Relaxed structures: ZnO

Films of ZnO with (11-20) faces were cut to different thicknesses. Each has the bulk's composition, and bare surfaces. The in-plane lattice was held at the bulk's, and all atoms relaxed.

ZnO (R3m), relaxed in HSE06:
{"group": "R3m", "cell": {"a": 3.243, "c": 23.595}, "sites": [["O", "3a", 0, 0, 0.084], ["O", "3a", 0, 0, 0.3063], ["O", "3a", 0, 0, 0.5283], ["Zn", "3a", 0, 0, 0], ["Zn", "3a", 0, 0, 0.222], ["Zn", "3a", 0, 0, 0.4443]]}

The (11-20) surface of ZnO (R3m), 4.8 Å film, relaxed in HSE06:
18
Lattice="8.0859 -0.0048 0 -1.2972 5.4646 0 0 0 16.2247" pbc="T T F"
O 0.429 1.134 6.503
O 5.556 2.367 6.507
O 2.178 5.258 6.505
Zn 5.173 0.54 6.663
Zn 2.273 1.215 6.659
Zn 7.397 2.61 6.685
Zn -0.009 0.041 8.112
O 2.798 2.484 8.112
Zn 4.677 3.123 8.112
O -0.192 3.873 8.112
Zn 1.791 4.163 8.112
O 4.863 5.084 8.112
Zn 7.397 2.61 9.54
Zn 5.173 0.54 9.561
Zn 2.273 1.215 9.566
O 0.429 1.134 9.721
O 5.556 2.367 9.717
O 2.178 5.258 9.72

The (11-20) surface of ZnO (R3m), 4.8 Å film, relaxed in PBEsol:
18
Lattice="8.0612 0 0 -1.29 5.4344 0 0 0 16.2247" pbc="T T F"
O 0.425 1.11 6.485
O 5.538 2.401 6.496
O 2.189 5.203 6.493
Zn 5.133 0.59 6.692
Zn 2.258 1.161 6.687
Zn 7.377 2.584 6.719
Zn -0.009 0.048 8.112
O 2.801 2.456 8.112
Zn 4.663 3.129 8.112
O -0.17 3.866 8.112
Zn 1.808 4.131 8.112
O 4.854 5.079 8.112
Zn 5.133 0.59 9.532
Zn 2.258 1.161 9.537
Zn 7.377 2.584 9.505
O 0.425 1.11 9.739
O 5.538 2.401 9.729
O 2.189 5.203 9.731

The (11-20) surface of ZnO (R3m), 4.8 Å film, relaxed in r2SCAN:
18
Lattice="8.0627 -0.0022 0 -1.2917 5.4415 0 0 0 16.2247" pbc="T T F"
O 0.423 1.125 6.498
O 5.538 2.386 6.506
O 2.185 5.213 6.502
Zn 5.148 0.567 6.676
Zn 2.262 1.174 6.671
Zn 7.378 2.605 6.701
Zn 8.05 0.047 8.112
O 2.797 2.452 8.112
Zn 4.658 3.126 8.112
O -0.178 3.872 8.112
Zn 1.802 4.129 8.112
O 4.85 5.079 8.112
Zn 5.148 0.567 9.549
Zn 7.378 2.605 9.523
Zn 2.262 1.174 9.553
O 0.423 1.125 9.727
O 5.538 2.386 9.719
O 2.185 5.213 9.723

The (11-20) surface of ZnO (R3m), 4.8 Å film, relaxed in r2SCAN+D3(BJ)-ATM:
18
Lattice="8.0418 -0.0033 0 -1.2891 5.4307 0 0 0 16.2247" pbc="T T F"
O 0.419 1.122 6.494
O 5.52 2.386 6.502
O 2.18 5.194 6.498
Zn 5.137 0.566 6.673
Zn 2.257 1.167 6.67
Zn 7.359 2.605 6.7
Zn -0.013 0.053 8.112
O 2.789 2.439 8.112
Zn 4.645 3.119 8.112
O -0.177 3.868 8.112
Zn 1.802 4.118 8.112
O 4.835 5.069 8.112
Zn 7.359 2.605 9.524
Zn 5.137 0.566 9.551
Zn 2.257 1.167 9.555
O 0.419 1.122 9.73
O 5.52 2.386 9.722
O 2.18 5.194 9.727

The (11-20) surface of ZnO (R3m), 6.4 Å film, relaxed in HSE06:
24
Lattice="8.0859 -0.0048 0 -1.2972 5.4646 0 0 0 17.837" pbc="T T F"
O 0.434 1.123 6.49
O 5.555 2.334 6.488
O 2.16 5.286 6.504
Zn 5.172 0.514 6.72
Zn 2.274 1.256 6.696
Zn 7.388 2.578 6.734
Zn 0.003 0.018 8.038
Zn 4.67 3.108 8.025
Zn 1.74 4.19 8.049
O 2.784 2.527 8.102
O -0.216 3.836 8.127
O 4.869 5.063 8.122
O 0.433 1.104 9.71
O 5.518 2.331 9.715
O 2.135 5.259 9.735
Zn 5.319 0.375 9.812
Zn 2.389 1.458 9.788
Zn -0.646 2.75 9.799
Zn 4.524 3.246 11.117
Zn 1.626 3.988 11.141
Zn 6.74 5.311 11.103
O 2.808 2.554 11.333
O -0.214 3.855 11.347
O 4.906 5.067 11.349

The (11-20) surface of ZnO (R3m), 6.4 Å film, relaxed in PBEsol:
24
Lattice="8.0612 0 0 -1.29 5.4344 0 0 0 17.837" pbc="T T F"
O 0.43 1.1 6.472
O 5.538 2.356 6.479
O 2.164 5.238 6.496
Zn 2.258 1.214 6.735
Zn 5.133 0.554 6.762
Zn 7.365 2.546 6.782
Zn 0.005 0.021 8.035
Zn 4.658 3.107 8.025
O 2.784 2.509 8.107
O -0.202 3.822 8.141
Zn 1.745 4.165 8.052
O 4.861 5.053 8.133
O 0.443 1.105 9.696
O 5.506 2.335 9.704
O 2.139 5.226 9.73
Zn 5.303 0.39 9.812
Zn 2.39 1.447 9.785
Zn -0.64 2.738 9.802
Zn 4.488 3.271 11.075
Zn 1.613 3.931 11.102
Zn 6.72 5.264 11.055
O 2.809 2.52 11.341
O -0.215 3.817 11.365
O 4.893 5.073 11.358

The (11-20) surface of ZnO (R3m), 6.4 Å film, relaxed in r2SCAN:
24
Lattice="8.0627 -0.0022 0 -1.2917 5.4415 0 0 0 17.837" pbc="T T F"
O 0.43 1.113 6.484
O 5.537 2.347 6.485
O 2.163 5.246 6.503
Zn 5.149 0.535 6.741
Zn 2.264 1.226 6.715
Zn 7.367 2.567 6.758
Zn 0.003 0.023 8.038
Zn 4.654 3.106 8.025
O 2.781 2.506 8.107
O -0.209 3.827 8.137
Zn 1.742 4.164 8.052
O 4.858 5.054 8.132
O 0.437 1.106 9.7
O 5.504 2.333 9.705
O 2.135 5.227 9.73
Zn 5.3 0.386 9.812
Zn 2.388 1.443 9.786
Zn -0.643 2.744 9.799
Zn 4.503 3.255 11.096
Zn 1.618 3.947 11.122
Zn 6.721 5.288 11.079
O 2.809 2.525 11.334
O -0.216 3.833 11.353
O 4.891 5.067 11.352

The (11-20) surface of ZnO (R3m), 6.4 Å film, relaxed in r2SCAN+D3(BJ)-ATM:
24
Lattice="8.0418 -0.0033 0 -1.2891 5.4307 0 0 0 17.837" pbc="T T F"
O 0.426 1.109 6.481
O 5.519 2.347 6.481
O 2.158 5.228 6.499
Zn 5.137 0.535 6.741
Zn 2.259 1.219 6.715
Zn 7.348 2.565 6.758
Zn 0.003 0.026 8.04
Zn 4.642 3.102 8.026
O 2.774 2.495 8.108
O -0.209 3.821 8.139
Zn 1.739 4.152 8.052
O 4.843 5.046 8.135
O 0.436 1.106 9.698
O 5.488 2.331 9.702
O 2.129 5.21 9.729
Zn 5.286 0.386 9.811
Zn 2.384 1.437 9.785
Zn -0.642 2.742 9.797
Zn 4.493 3.25 11.096
Zn 1.615 3.934 11.122
Zn 6.703 5.281 11.079
O 2.803 2.512 11.338
O -0.219 3.825 11.356
O 4.874 5.062 11.356

The (11-20) surface of ZnO (R3m), 8.1 Å film, relaxed in HSE06:
30
Lattice="8.0859 -0.0048 0 -1.2972 5.4646 0 0 0 19.4494" pbc="T T F"
O 0.427 1.117 6.495
O 5.546 2.329 6.491
O 2.153 5.284 6.495
Zn 5.17 0.504 6.69
Zn 2.268 1.252 6.678
Zn 7.381 2.575 6.711
Zn 0.003 0.023 8.067
O 2.775 2.534 8.087
Zn 4.676 3.085 8.058
O -0.215 3.836 8.103
Zn 1.741 4.206 8.065
O 4.869 5.046 8.093
Zn 5.328 0.348 9.725
O 0.41 1.08 9.725
Zn 2.362 1.484 9.725
O 5.513 2.321 9.725
Zn -0.638 2.763 9.725
O 2.125 5.274 9.725
O -0.215 3.836 11.346
Zn 0.003 0.023 11.382
O 2.775 2.534 11.362
Zn 4.676 3.085 11.391
Zn 1.741 4.206 11.384
O 4.869 5.046 11.356
Zn 7.381 2.575 12.738
Zn 5.17 0.504 12.76
Zn 2.268 1.252 12.771
O 0.427 1.117 12.954
O 5.546 2.329 12.959
O 2.153 5.284 12.955

The (11-20) surface of ZnO (R3m), 8.1 Å film, relaxed in PBEsol:
30
Lattice="8.0612 0 0 -1.29 5.4344 0 0 0 19.4494" pbc="T T F"
O 0.422 1.092 6.484
O 5.526 2.351 6.487
O 2.157 5.233 6.49
Zn 5.13 0.543 6.735
Zn 2.251 1.208 6.721
Zn 7.356 2.542 6.76
Zn 0.005 0.027 8.074
O 2.774 2.516 8.095
Zn 4.662 3.081 8.066
O -0.201 3.824 8.116
Zn 1.746 4.181 8.073
O 4.862 5.032 8.103
Zn 5.313 0.362 9.725
O 0.414 1.077 9.725
Zn 2.357 1.471 9.725
O 5.502 2.327 9.725
Zn -0.631 2.752 9.725
O 2.13 5.243 9.725
O -0.201 3.824 11.334
O 4.862 5.032 11.346
Zn 0.005 0.027 11.376
O 2.774 2.516 11.355
Zn 4.662 3.081 11.384
Zn 1.746 4.181 11.376
Zn 5.13 0.543 12.714
Zn 2.251 1.208 12.728
Zn 7.356 2.542 12.689
O 0.422 1.092 12.965
O 5.526 2.351 12.962
O 2.157 5.233 12.959

The (11-20) surface of ZnO (R3m), 8.1 Å film, relaxed in r2SCAN:
30
Lattice="8.0627 -0.0022 0 -1.2917 5.4415 0 0 0 19.4494" pbc="T T F"
O 0.422 1.106 6.494
O 5.527 2.341 6.493
O 2.156 5.243 6.496
Zn 5.147 0.524 6.712
Zn 2.258 1.222 6.7
Zn 7.359 2.563 6.736
Zn 0.003 0.028 8.073
O 2.771 2.514 8.094
Zn 4.66 3.081 8.065
O -0.207 3.828 8.113
Zn 1.743 4.181 8.072
O 4.859 5.034 8.102
Zn 5.312 0.357 9.725
O 0.409 1.08 9.725
Zn 2.355 1.47 9.725
O 5.499 2.324 9.725
Zn -0.635 2.757 9.725
O 2.125 5.246 9.725
O -0.207 3.828 11.336
O 4.859 5.034 11.347
Zn 0.003 0.028 11.376
O 2.771 2.514 11.356
Zn 4.66 3.081 11.384
Zn 1.743 4.181 11.377
Zn 5.147 0.524 12.737
Zn 2.258 1.222 12.749
Zn 7.359 2.563 12.714
O 0.422 1.106 12.955
O 5.527 2.341 12.957
O 2.156 5.243 12.953

The (11-20) surface of ZnO (R3m), 8.1 Å film, relaxed in r2SCAN+D3(BJ)-ATM:
30
Lattice="8.0418 -0.0033 0 -1.2891 5.4307 0 0 0 19.4494" pbc="T T F"
O 0.418 1.102 6.493
O 5.508 2.34 6.491
O 2.151 5.225 6.494
Zn 5.135 0.523 6.712
Zn 2.252 1.215 6.701
Zn 7.34 2.561 6.737
Zn 0.003 0.03 8.076
O 2.763 2.504 8.095
Zn 4.648 3.076 8.068
O -0.207 3.823 8.116
Zn 1.741 4.171 8.075
O 4.845 5.025 8.104
Zn 5.299 0.357 9.725
O 0.407 1.079 9.725
Zn 2.349 1.464 9.725
O 5.484 2.32 9.725
Zn -0.633 2.754 9.725
O 2.119 5.232 9.725
O -0.207 3.823 11.334
O 4.845 5.025 11.345
Zn 0.003 0.03 11.373
O 2.763 2.504 11.354
Zn 4.648 3.076 11.382
Zn 1.741 4.171 11.375
Zn 5.135 0.523 12.737
Zn 2.252 1.215 12.748
Zn 7.34 2.561 12.712
O 0.418 1.102 12.956
O 5.508 2.34 12.958
O 2.151 5.225 12.955

The (11-20) surface of ZnO (R3m), 9.7 Å film, relaxed in HSE06:
36
Lattice="8.0859 -0.0048 0 -1.2972 5.4646 0 0 0 21.0617" pbc="T T F"
O 0.426 1.112 6.489
O 5.546 2.324 6.48
O 2.152 5.286 6.49
Zn 5.17 0.5 6.694
Zn 2.264 1.256 6.678
Zn 7.379 2.569 6.715
Zn 4.672 3.082 8.037
Zn -0.001 0.013 8.05
O 2.77 2.539 8.084
O -0.22 3.829 8.11
Zn 1.732 4.207 8.052
O 4.866 5.04 8.098
O 0.415 1.079 9.705
Zn 2.361 1.501 9.738
O 5.517 2.305 9.7
Zn -0.638 2.756 9.748
O 2.117 5.288 9.71
Zn 5.33 0.333 9.75
Zn 0.011 0.024 11.314
Zn 4.681 3.066 11.312
Zn 1.712 4.233 11.324
O 2.766 2.556 11.351
O -0.234 3.811 11.356
O 4.868 5.037 11.361
Zn 5.32 0.35 13.025
O 0.428 1.096 12.952
Zn 2.381 1.475 13.01
O 5.514 2.308 12.964
Zn -0.649 2.745 13.011
O 2.121 5.272 12.978
Zn 6.73 5.301 14.347
Zn 4.522 3.233 14.368
Zn 1.616 3.988 14.384
O 2.801 2.554 14.572
O -0.223 3.844 14.573
O 4.897 5.056 14.581

The (11-20) surface of ZnO (R3m), 9.7 Å film, relaxed in PBEsol:
36
Lattice="8.0612 0 0 -1.29 5.4344 0 0 0 21.0617" pbc="T T F"
O 0.42 1.087 6.479
O 5.527 2.344 6.48
O 2.153 5.237 6.489
Zn 5.13 0.539 6.746
Zn 2.249 1.213 6.725
Zn 7.354 2.536 6.77
Zn 4.656 3.079 8.049
Zn -0.001 0.014 8.06
O 2.768 2.519 8.095
O -0.206 3.814 8.128
Zn 1.736 4.18 8.065
O 4.857 5.027 8.114
O 0.419 1.077 9.705
Zn 2.355 1.491 9.745
O 5.506 2.305 9.7
O 2.119 5.259 9.713
Zn 5.313 0.343 9.759
Zn -0.631 2.745 9.756
Zn 0.014 0.028 11.306
O 2.764 2.542 11.349
Zn 4.668 3.06 11.303
Zn 1.71 4.208 11.317
O -0.226 3.794 11.357
O 4.861 5.023 11.361
O 0.439 1.097 12.934
O 5.502 2.309 12.947
Zn 5.301 0.361 13.013
Zn 2.381 1.463 12.997
Zn -0.646 2.732 13.001
O 2.123 5.236 12.967
Zn 4.485 3.256 14.316
Zn 1.604 3.93 14.337
Zn 6.709 5.253 14.291
O 2.798 2.52 14.572
O -0.225 3.805 14.582
O 4.882 5.061 14.582

The (11-20) surface of ZnO (R3m), 9.7 Å film, relaxed in r2SCAN+D3(BJ)-ATM:
36
Lattice="8.0418 -0.0033 0 -1.2891 5.4307 0 0 0 21.0617" pbc="T T F"
O 0.416 1.096 6.491
O 5.507 2.333 6.484
O 2.146 5.23 6.494
Zn 5.135 0.519 6.724
Zn 2.25 1.221 6.707
Zn 7.338 2.552 6.748
Zn 4.643 3.073 8.05
Zn 0 0.017 8.063
O 2.759 2.511 8.097
O -0.21 3.811 8.129
Zn 1.731 4.173 8.066
O 4.84 5.02 8.116
O 0.413 1.078 9.707
Zn 2.348 1.485 9.745
O 5.487 2.3 9.701
O 2.111 5.249 9.714
Zn 5.3 0.34 9.759
Zn -0.633 2.745 9.755
Zn 0.011 0.029 11.307
O 2.756 2.534 11.348
Zn 4.655 3.055 11.302
Zn 1.704 4.2 11.317
O -0.232 3.793 11.355
O 4.842 5.015 11.361
O 0.434 1.096 12.933
O 5.485 2.304 12.945
Zn 5.288 0.358 13.012
Zn 2.376 1.457 12.995
Zn -0.645 2.732 12.998
O 2.114 5.226 12.965
Zn 4.491 3.234 14.338
Zn 6.694 5.268 14.314
Zn 1.605 3.936 14.355
O 2.79 2.514 14.568
O -0.228 3.812 14.571
O 4.863 5.048 14.578
